Crystal record: Nd2Ni7P4 (Pmn21)

The starting structure is Materials Project mp-540986.

Method
VASP relaxed the atoms and the lattice in PBE, with PBE PAW potentials (P, Ni_pv, Nd_3), a 520 eV cutoff, Gaussian smearing of 0.1 eV and 7×3×3 k-points along the computed cell's own vectors. The spins are collinear and spin–orbit coupling is left out, so no moment has an orbital part. An atom's moment is the part within a sphere round it, so the atoms' moments needn't add up to the cell's.

Computing times, on virtual CPUs of a shared server
Method | k-points | Work | Runs | Total CPU time
PBE (VASP) | 7×3×3 | 1 cell of 26 atoms, relaxed | 4 | 6.5 h
A total includes any relaxation, mostly from another method's geometry, and further runs for band edges, spin states, other properties or references, whose cells and meshes can differ.

The 4f electrons of Nd are frozen in the core, as in Nd³⁺, so no computed moment includes theirs. By Hund's rules the free ion has 3.27 μB, from spin and orbit together, and a crystal's field can lower that. The PBE formation energy is against the pure elements, each relaxed by the same method, and has no fitted corrections. In a test on known compounds, such values lay typically 0.05 eV per atom from measured enthalpies, and over 0.18 in one case of ten. It doesn't show whether the crystal is stable against other compounds.

Structure
The crystal is orthorhombic (Pmn21). Its 26-atom cell in POSCAR format:
Nd2Ni7P4
1.0
3.7561 0 0
0 9.2326 0
0 0 10.4282
P Ni Nd
8 14 4
Direct
0 0.8161 0.2877
0 0.1856 0.4702
0.5 0.1839 0.7877
0 0.1567 0.0901
0.5 0.4763 0.2177
0.5 0.8144 0.9702
0.5 0.8433 0.5901
0 0.5237 0.7177
0.5 0.3052 0.0745
0.5 0.7462 0.4029
0.5 0.4176 0.8044
0.5 0.061 0.9791
0.5 0.6835 0.7623
0 0.2749 0.6711
0 0.2538 0.9029
0 0.6948 0.5745
0.5 0.0966 0.5848
0 0.3165 0.2623
0 0.5824 0.3044
0 0.9034 0.0848
0 0.939 0.4791
0.5 0.7251 0.1711
0.5 0.4366 0.5002
0.5 0.0596 0.2828
0 0.9404 0.7828
0 0.5634 0.0002

Spin moments in μB, without the 4f electrons of Nd, in the same order of atoms:
PBE: 0.00 0.00 0.00 0.00 0.00 0.00 0.00 0.00 0.00 0.00 0.00 0.00 0.00 0.00 0.00 0.00 0.00 0.00 0.00 0.00 0.00 0.00 0.00 0.00 0.00 0.00

Results
Net spin moment of the 26-atom cell, without the 4f electrons of Nd: PBE gives 0.00 μB
Formation energy: PBE gives −0.856 eV/atom
Volume: PBE gives 13.91 Å³ per atom

In PBE the state given has no atom with a moment of 0.1 μB or more, and no gap or one of under 0.1 eV. Its spins started with sizes of 1.5 μB on Ni. The crystal was first relaxed from a start with parallel spins, and two other patterns of signs were then tried at that geometry. Both ended with much the same moments as the first. An order that wasn't tried may lie lower. The relaxation kept the symmetry of the atoms and their starting spins. Any distortions of under 0.02 Å were then averaged out.

Experiment
The measured lattice constant a is 3.7588 Å (Crystallography Open Database entry 1536030, 1990), while PBE gives 3.756 Å. The measured lattice constant b is 9.238 Å (Crystallography Open Database entry 1536030, 1990), while PBE gives 9.233 Å. The measured lattice constant c is 10.413 Å (Crystallography Open Database entry 1536030, 1990), while PBE gives 10.428 Å.